Relaxed structures: NbMoN2

Shear strain was applied to NbMoN2 between [0001] and [1-100]. The strain is the decrease of the right angle between them, in hundredths of a radian. Only the atoms relaxed in the strained cells.

NbMoN2 (P-6m2), unstable to distortion according to a learned potential, relaxed in r2SCAN (VASP):
{"group": "P-6m2", "cell": {"a": 2.89, "c": 11.511}, "sites": [["Mo", "2g", 0, 0, 0.1221], ["N", "1c", "1/3", "2/3", 0], ["N", "1d", "1/3", "2/3", 0.5], ["N", "2i", "2/3", "1/3", 0.2449], ["Nb", "2g", 0, 0, 0.3724]]}

NbMoN2 (P-6m2), unstable to distortion according to a learned potential, relaxed in PBE (VASP):
{"group": "P-6m2", "cell": {"a": 2.897, "c": 11.531}, "sites": [["Mo", "2g", 0, 0, 0.1222], ["N", "1c", "1/3", "2/3", 0], ["N", "1d", "1/3", "2/3", 0.5], ["N", "2i", "2/3", "1/3", 0.2449], ["Nb", "2g", 0, 0, 0.3725]]}

NbMoN2 (P-6m2), +2.25% shear strain between [0001] and [1-100], relaxed in r2SCAN (VASP):
{"group": "Cm", "cell": {"a": 5.006, "b": 2.89, "c": 11.512, "beta": 91.29}, "sites": [["Mo", "2a", 0.0001, 0, 0.8779], ["Mo", "2a", 0.4999, 0.5, 0.1221], ["N", "2a", 0.1665, 0.5, 0.5], ["N", "2a", 0.1665, 0.5, 0], ["N", "2a", 0.3335, 0, 0.7552], ["N", "2a", 0.3335, 0, 0.2448], ["Nb", "2a", 0, 0, 0.6276], ["Nb", "2a", 0, 0, 0.3724]]}

NbMoN2 (P-6m2), +2.25% shear strain between [0001] and [1-100], relaxed in PBE (VASP):
{"group": "Cm", "cell": {"a": 5.019, "b": 2.897, "c": 11.532, "beta": 91.29}, "sites": [["Mo", "2a", 0.0002, 0, 0.8778], ["Mo", "2a", 0.4998, 0.5, 0.1222], ["N", "2a", 0.1665, 0.5, 0.5], ["N", "2a", 0.1665, 0.5, 0], ["N", "2a", 0.3335, 0, 0.7551], ["N", "2a", 0.3335, 0, 0.2448], ["Nb", "2a", 0, 0, 0.6275], ["Nb", "2a", 0.5, 0.5, 0.3725]]}

NbMoN2 (P-6m2), +4.5% shear strain between [0001] and [1-100], relaxed in r2SCAN (VASP):
{"group": "Cm", "cell": {"a": 5.007, "b": 2.89, "c": 11.514, "beta": 92.58}, "sites": [["Mo", "2a", 0.0002, 0, 0.8778], ["Mo", "2a", 0.4996, 0.5, 0.1222], ["N", "2a", 0.1659, 0.5, 0.5], ["N", "2a", 0.166, 0.5, 0], ["N", "2a", 0.334, 0, 0.7552], ["N", "2a", 0.3341, 0, 0.2448], ["Nb", "2a", 0.0001, 0, 0.6276], ["Nb", "2a", 0.0001, 0, 0.3724]]}

NbMoN2 (P-6m2), +4.5% shear strain between [0001] and [1-100], relaxed in PBE (VASP):
{"group": "Cm", "cell": {"a": 5.02, "b": 2.897, "c": 11.534, "beta": 92.58}, "sites": [["Mo", "2a", 0.0004, 0, 0.8778], ["Mo", "2a", 0.4995, 0.5, 0.1222], ["N", "2a", 0.1659, 0.5, 0.5], ["N", "2a", 0.1659, 0.5, 0], ["N", "2a", 0.334, 0, 0.7551], ["N", "2a", 0.3341, 0, 0.2448], ["Nb", "2a", 0, 0, 0.3725], ["Nb", "2a", 0.0001, 0, 0.6275]]}

NbMoN2 (P-6m2), +6.75% shear strain between [0001] and [1-100], relaxed in r2SCAN (VASP):
{"group": "Cm", "cell": {"a": 5.008, "b": 2.89, "c": 11.518, "beta": 93.87}, "sites": [["Mo", "2a", 0.0006, 0, 0.8778], ["Mo", "2a", 0.4992, 0.5, 0.1222], ["N", "2a", 0.1648, 0.5, 0.5002], ["N", "2a", 0.1651, 0.5, 0], ["N", "2a", 0.3347, 0, 0.7551], ["N", "2a", 0.3352, 0, 0.2446], ["Nb", "2a", 0.0002, 0, 0.6275], ["Nb", "2a", 0.0002, 0, 0.3725]]}

NbMoN2 (P-6m2), +6.75% shear strain between [0001] and [1-100], relaxed in PBE (VASP):
{"group": "Cm", "cell": {"a": 5.021, "b": 2.897, "c": 11.538, "beta": 93.87}, "sites": [["Mo", "2a", 0.0008, 0, 0.8777], ["Mo", "2a", 0.4991, 0.5, 0.1223], ["N", "2a", 0.1648, 0.5, 0.5002], ["N", "2a", 0.1649, 0.5, 0.0001], ["N", "2a", 0.3349, 0, 0.7551], ["N", "2a", 0.3352, 0, 0.2447], ["Nb", "2a", 0.0001, 0, 0.3726], ["Nb", "2a", 0.0002, 0, 0.6275]]}
